Rh4Co (R-3m)

The starting structure is a calculated one from the Alexandria database (agm003193470).

PBEsol: plane-wave DFT, gave the structure
MACE-MPA-0: machine-learned potential, relaxed for itself
r2SCAN: meta-GGA DFT, relaxed for itself

Computing times, on virtual CPUs of a shared AMD EPYC server
Method | k-points | One run
PBEsol | 16×16×16 | 77 s on 2 CPUs
r2SCAN | 16×16×16 | 81 s on 2 CPUs
MACE-MPA-0 | n/a | under 1 s on 1 CPU
PBEsol+DMFT (w2dynamics) | 14×14×14 | not given
One run is the wall time to compute the 5-atom cell from scratch, at fixed geometry with those k-points, plus any analysis of its bands, orbitals and charges, which differs between methods. DMFT's k-points and times are for primitive cells, which can have fewer atoms, and one run covers its bands and all the iterations of its loop.

The density of states is a broadened average over interpolated bands, and can be 20% or more from the value at the Fermi level itself. Bulk Rh4Co was computed with parallel spins. At its relaxed geometry under PBEsol, the lower of two antiparallel starts ends within 15 meV per magnetic atom, so the true order is left open.

data_Rh4Co
_symmetry_space_group_name_H-M 'R-3m'
_symmetry_Int_Tables_number 166
_cell_length_a 2.649
_cell_length_b 2.649
_cell_length_c 32.081
_cell_angle_alpha 90
_cell_angle_beta 90
_cell_angle_gamma 120
loop_
_atom_site_label
_atom_site_fract_x
_atom_site_fract_y
_atom_site_fract_z
Co1 0 0 0
Rh1 0 0 0.2007
Rh2 0 0 0.397

Property | Method and value
Formation energy (eV/atom) | PBEsol gives 0.038, MACE-MPA-0 gives 0.043
Spin moment per atom (μB) | PBEsol gives 0.38, r2SCAN gives 0.53
Volume per atom (Å³) | PBEsol gives 13.00, MACE-MPA-0 gives 13.74
Bulk modulus (GPa) | PBEsol gives 278, MACE-MPA-0 gives 263
Density of states at E_F (states/eV per atom) | PBEsol gives 1.28, r2SCAN gives 1.23
Shear modulus (GPa) | PBEsol gives 161, MACE-MPA-0 gives 136
Debye temperature from elasticity (K) | PBEsol gives 515, MACE-MPA-0 gives 479

It has no band gap in PBEsol, and the states at the Fermi level are mainly Rh d and Co d. Dynamical mean-field theory (PBEsol+DMFT in w2dynamics; U = 7.3 eV and J = 0.88 eV on Co d; U = 4.5 eV and J = 0.67 eV on Rh d) describes the paramagnet at 600 K. Such results depend on U and J. The paramagnet is a Fermi liquid. It has a mass enhancement of 1.7 and unscreened d moments of up to 0.9 μB.

At 0 K, PBEsol finds no imaginary vibration at the zone centre. In PBEsol it is unstable against its elements.